Relaxed structures: GeO2

Films of GeO2 with (0001) faces were cut to different thicknesses. Each has the bulk's composition, and bare surfaces. The in-plane lattice was held at the bulk's, and all atoms relaxed.

GeO2 (P3221), relaxed in rev-vdW-DF2 (CP2K):
{"group": "P3_221", "cell": {"a": 4.952, "c": 5.728}, "sites": [["Ge", "3b", 0, 0.4459, "5/6"], ["O", "6c", 0.0761, 0.6875, 0.0832]]}

The (0001) surface of GeO2 (P3221), 5.8 Å film, relaxed in rev-vdW-DF2 (CP2K):
9
Lattice="4.952 0 0 -2.476 4.2886 0 0 0 17.9008" pbc="T T F"
O -1.321 2.933 6.42
Ge -0.631 4.113 7.332
O 1.192 1.439 7.559
O 0.831 4.098 8.415
Ge 1.448 2.507 8.95
O 3.133 2.769 9.486
O 0.65 1.752 10.342
Ge 3.877 1.51 10.569
O 3.2 0.323 11.481

The (0001) surface of GeO2 (P3221), 7.7 Å film, relaxed in rev-vdW-DF2 (CP2K):
12
Lattice="4.952 0 0 -2.476 4.2886 0 0 0 19.8228" pbc="T T F"
O 3.137 2.266 7.091
O 1.073 0.701 7.775
Ge -0.768 3.364 7.953
O 0.945 3.534 8.233
Ge 1.933 2.061 8.529
O -1.488 2.637 9.547
O 0.988 1.652 10.276
Ge -0.543 2.228 11.294
O 3.421 0.754 11.59
Ge 1.708 0.925 11.87
O -1.403 3.588 12.048
O 0.661 2.023 12.732

The (0001) surface of GeO2 (P3221), 9.6 Å film, relaxed in rev-vdW-DF2 (CP2K):
15
Lattice="4.952 0 0 -2.476 4.2886 0 0 0 21.7448" pbc="T T F"
O -1.075 2.713 7.294
O 1.438 1.354 7.376
O 1.422 4.183 7.614
Ge -0.188 1.37 8.005
Ge 2.298 2.732 8.063
O 0.013 1.587 9.762
O 2.381 2.69 9.839
Ge -1.242 2.151 10.872
O -1.044 3.572 11.906
O 3.571 0.782 11.983
Ge 3.86 0.848 13.74
Ge -1.039 3.664 13.682
O 0.618 0.86 14.131
O 0.584 3.72 14.368
O 3.14 2.288 14.451
